Relaxed structures: Ca4La2As3O2

One point defect at a time was put into Ca4La2As3O2: O interstitial; H interstitial. The perfect cell has 44 atoms. Its lattice was held, and the atoms relaxed.

A neutral O interstitial in Ca4La2As3O2 (I4/mmm), 44-atom cell, relaxed in r2SCAN:
{"group": "C2", "cell": {"a": 12.899, "b": 12.899, "c": 12.644, "beta": 104.78}, "sites": [["As", "2a", 0, 0.0007, 0], ["As", "2a", 0, 0.4979, 0], ["As", "4c", 0.0875, 0.5009, 0.3522], ["As", "4c", 0.093, 0.9914, 0.338], ["As", "4c", 0.1607, 0.7491, 0.6471], ["As", "4c", 0.174, 0.258, 0.6635], ["As", "4c", 0.2494, 0.2511, 0.0042], ["Ca", "4c", 0.0853, 0.8755, 0.8395], ["Ca", "4c", 0.0856, 0.6247, 0.8431], ["Ca", "4c", 0.0856, 0.3745, 0.8441], ["Ca", "4c", 0.0873, 0.1255, 0.8483], ["Ca", "4c", 0.1636, 0.8748, 0.1532], ["Ca", "4c", 0.1647, 0.6246, 0.1569], ["Ca", "4c", 0.1649, 0.1254, 0.1613], ["Ca", "4c", 0.1677, 0.3752, 0.1719], ["La", "4c", 0.0845, 0.2366, 0.3957], ["La", "4c", 0.099, 0.7511, 0.3871], ["La", "4c", 0.1373, 0.0146, 0.6042], ["La", "4c", 0.1542, 0.4975, 0.6128], ["O", "2b", 0, 0.1254, 0.5], ["O", "4c", 0.0476, 0.7483, 0.1944], ["O", "4c", 0.0481, 0.2484, 0.2004], ["O", "4c", 0.1984, 0.0021, 0.7999], ["O", "4c", 0.1996, 0.5011, 0.8051]]}

A neutral O interstitial in Ca4La2As3O2 (I4/mmm), 44-atom cell, relaxed in PBEsol:
{"group": "C2", "cell": {"a": 12.774, "b": 12.774, "c": 12.527, "beta": 104.77}, "sites": [["As", "2a", 0, 0.0007, 0], ["As", "2a", 0, 0.4977, 0], ["As", "4c", 0.0874, 0.501, 0.3524], ["As", "4c", 0.0929, 0.9916, 0.3384], ["As", "4c", 0.1606, 0.749, 0.6469], ["As", "4c", 0.1737, 0.2578, 0.6629], ["As", "4c", 0.2493, 0.2511, 0.004], ["Ca", "4c", 0.0852, 0.8754, 0.8391], ["Ca", "4c", 0.0854, 0.3746, 0.8434], ["Ca", "4c", 0.0855, 0.6247, 0.8428], ["Ca", "4c", 0.0871, 0.1255, 0.8473], ["Ca", "4c", 0.1636, 0.8748, 0.1532], ["Ca", "4c", 0.1648, 0.6245, 0.1573], ["Ca", "4c", 0.165, 0.1255, 0.1614], ["Ca", "4c", 0.1676, 0.3752, 0.1716], ["La", "4c", 0.0851, 0.237, 0.396], ["La", "4c", 0.0992, 0.7513, 0.3877], ["La", "4c", 0.1377, 0.0141, 0.604], ["La", "4c", 0.1542, 0.4975, 0.6122], ["O", "2b", 0, 0.1253, 0.5], ["O", "4c", 0.0478, 0.7485, 0.1951], ["O", "4c", 0.0484, 0.2486, 0.2011], ["O", "4c", 0.1984, 0.0019, 0.7993], ["O", "4c", 0.1996, 0.501, 0.8044]]}

A neutral H interstitial in Ca4La2As3O2 (I4/mmm), 44-atom cell, relaxed in r2SCAN:
{"group": "C2", "cell": {"a": 12.899, "b": 12.899, "c": 12.644, "beta": 104.78}, "sites": [["As", "2a", 0, 0.0003, 0], ["As", "2a", 0, 0.4988, 0], ["As", "4c", 0.0875, 0.5004, 0.3503], ["As", "4c", 0.0897, 0.9959, 0.3428], ["As", "4c", 0.1618, 0.7497, 0.6492], ["As", "4c", 0.1685, 0.2538, 0.6582], ["As", "4c", 0.2498, 0.2505, 0.0025], ["Ca", "4c", 0.0852, 0.6248, 0.8414], ["Ca", "4c", 0.0853, 0.8751, 0.8401], ["Ca", "4c", 0.0854, 0.3749, 0.843], ["Ca", "4c", 0.0865, 0.1253, 0.8457], ["Ca", "4c", 0.164, 0.8749, 0.155], ["Ca", "4c", 0.1645, 0.6247, 0.1574], ["Ca", "4c", 0.165, 0.1253, 0.1603], ["Ca", "4c", 0.1662, 0.3751, 0.1656], ["H", "2b", 0, 0.1254, 0.5], ["La", "4c", 0.0896, 0.2423, 0.3931], ["La", "4c", 0.0994, 0.7512, 0.3888], ["La", "4c", 0.1438, 0.0088, 0.6069], ["La", "4c", 0.1539, 0.4976, 0.6111], ["O", "4c", 0.0486, 0.7494, 0.1953], ["O", "4c", 0.0486, 0.2493, 0.1984], ["O", "4c", 0.1997, 0.001, 0.8018], ["O", "4c", 0.2005, 0.5002, 0.8044]]}

A neutral H interstitial in Ca4La2As3O2 (I4/mmm), 44-atom cell, relaxed in PBEsol:
{"group": "C2", "cell": {"a": 12.774, "b": 12.774, "c": 12.527, "beta": 104.77}, "sites": [["As", "2a", 0, 0.0002, 0], ["As", "2a", 0, 0.4988, 0], ["As", "4c", 0.0874, 0.5004, 0.3506], ["As", "4c", 0.0894, 0.9964, 0.3437], ["As", "4c", 0.1618, 0.7496, 0.649], ["As", "4c", 0.1677, 0.2534, 0.657], ["As", "4c", 0.2498, 0.2506, 0.0022], ["Ca", "4c", 0.0852, 0.6248, 0.8412], ["Ca", "4c", 0.0852, 0.3749, 0.8424], ["Ca", "4c", 0.0853, 0.8751, 0.8399], ["Ca", "4c", 0.0864, 0.1252, 0.8449], ["Ca", "4c", 0.164, 0.8749, 0.1553], ["Ca", "4c", 0.1646, 0.6246, 0.1579], ["Ca", "4c", 0.165, 0.1254, 0.1604], ["Ca", "4c", 0.1662, 0.3751, 0.1654], ["H", "2b", 0, 0.1253, 0.5], ["La", "4c", 0.0901, 0.2424, 0.3934], ["La", "4c", 0.0993, 0.7513, 0.3893], ["La", "4c", 0.1439, 0.0083, 0.6066], ["La", "4c", 0.1539, 0.4979, 0.6106], ["O", "4c", 0.0488, 0.2494, 0.1988], ["O", "4c", 0.0489, 0.7495, 0.196], ["O", "4c", 0.1997, 0.0009, 0.8013], ["O", "4c", 0.2004, 0.5002, 0.8037]]}
